Sn3Zn4SeTe6 (C2/m)

Sn3Zn4SeTe6 was derived from Sn3Ge4SeTe6 (C2/m; itself made from GeTe by substitution) by replacing Ge by Zn.

r2SCAN: meta-GGA DFT (VASP), gave the structure
PBEsol: plane-wave DFT (VASP), relaxed for itself
PET-OMat-S: machine-learned potential, relaxed for itself

Computing times, on virtual CPUs of a shared Intel Xeon server
Method | k-points | One run
r2SCAN (VASP) | 6×6×3 | not given
r2SCAN (GPAW) | 6×6×3 | 31 min on 8 CPUs
PBEsol (VASP) | 6×6×3 | not given
HSE06 (VASP) | 3×3×2 | not given
PET-OMat-S | n/a | under 1 s on 1 CPU
One run is the wall time to compute the 14-atom cell from scratch, at fixed geometry with those k-points, plus any analysis of its bands, orbitals and charges, which differs between methods.

A machine-learned potential finds that this structure, once disturbed, distorts and gains at least 82 meV per atom. The density of states is a broadened average over interpolated bands, and can be 20% or more from the value at the Fermi level itself.

Method | Formation energy (eV/atom) | Volume per atom (Å³) | Density of states within 0.4 eV of E_F (states/eV per atom)
r2SCAN | −0.248 | 26.67 | 0.21
PBEsol | −0.219 | 25.52 | 0.25
PET-OMat-S | −0.239 | 27.74 | n/a

It has no band gap in r2SCAN.

At 0 K, PET-OMat-S finds it unstable, with imaginary vibration at the zone centre (down to 85i cm⁻¹).

Monoclinic, C2/m (No. 12), with a = 13.445 Å, b = 5.991 Å, c = 9.328 Å, β = 96.3°
Zn 4i (0.1419, 0, 0.423), 4i (0.6923, 0, 0.121)
Se 2b (0, 1/2, 0)
Sn 4i (0.4333, 0, 0.290), 2a (0, 0, 0)
Te 4i (0.0600, 0, 0.693), 4i (0.2193, 0, 0.135), 4i (0.3394, 0, 0.585)